Crystal record: Mn2AuNiSb2 (P-62m)

Mn2AuNiSb2 was modelled from Mn2PtNiSb2 (P-62m; itself made from MnNiP by substitution) by replacing Pt by Au.

The geometry is from PBEsol (Quantum ESPRESSO, 45 Ry cutoff) under symmetry constraints. Values from the machine-learned potential PET-OMat-S and SCAN (VASP) follow a separate relaxation.

Computing times, on virtual CPUs of a shared server
Method | k-points | One run
PBEsol (Quantum ESPRESSO) | 6×6×4 | 9.7 min on 16 CPUs
SCAN (VASP) | 6×6×4 | not given
PET-OMat-S | n/a | under 1 s on 1 CPU
One run is the wall time to compute the 18-atom cell from scratch, at fixed geometry with those k-points, plus any analysis of its bands, orbitals and charges, which differs between methods.

A machine-learned potential finds that this structure, once disturbed, distorts and gains at least 111 meV per atom. The density of states is a broadened average over interpolated bands, and can be 20% or more from the value at the Fermi level itself. The formation energy's elemental references include antiferromagnetic fcc Mn. The spins were started parallel, and another order may lie lower. The k-mesh alone can make changes of about 3% in the density of states, so its trend here is hardly resolved.

Formation energy (eV/atom): PBEsol gives 0.196, PET-OMat-S gives 0.118
Spin moment per atom (μB): PBEsol gives 1.33, SCAN gives 1.48
Volume per atom (Å³): PBEsol gives 17.83, PET-OMat-S gives 18.71, SCAN gives 18.52
Density of states within 0.4 eV of E_F (states/eV per atom): PBEsol gives 0.67, SCAN gives 0.39

It has no band gap in PBEsol.

At 0 K, PET-OMat-S finds it unstable, with imaginary vibration at the zone centre (down to 43i cm⁻¹). In PBEsol it is unstable against its elements.

data_Mn2AuNiSb2
_symmetry_space_group_name_H-M 'P-62m'
_symmetry_Int_Tables_number 189
_cell_length_a 6.872
_cell_length_b 6.872
_cell_length_c 7.848
_cell_angle_alpha 90
_cell_angle_beta 90
_cell_angle_gamma 120
loop_
_atom_site_label
_atom_site_fract_x
_atom_site_fract_y
_atom_site_fract_z
Mn1 0 0.5959 0.2349
Ni1 0 0.2906 0
Sb1 0 0 0.2013
Sb2 0.3333 0.6667 0
Sb3 0.3333 0.6667 0.5
Au1 0 0.2407 0.5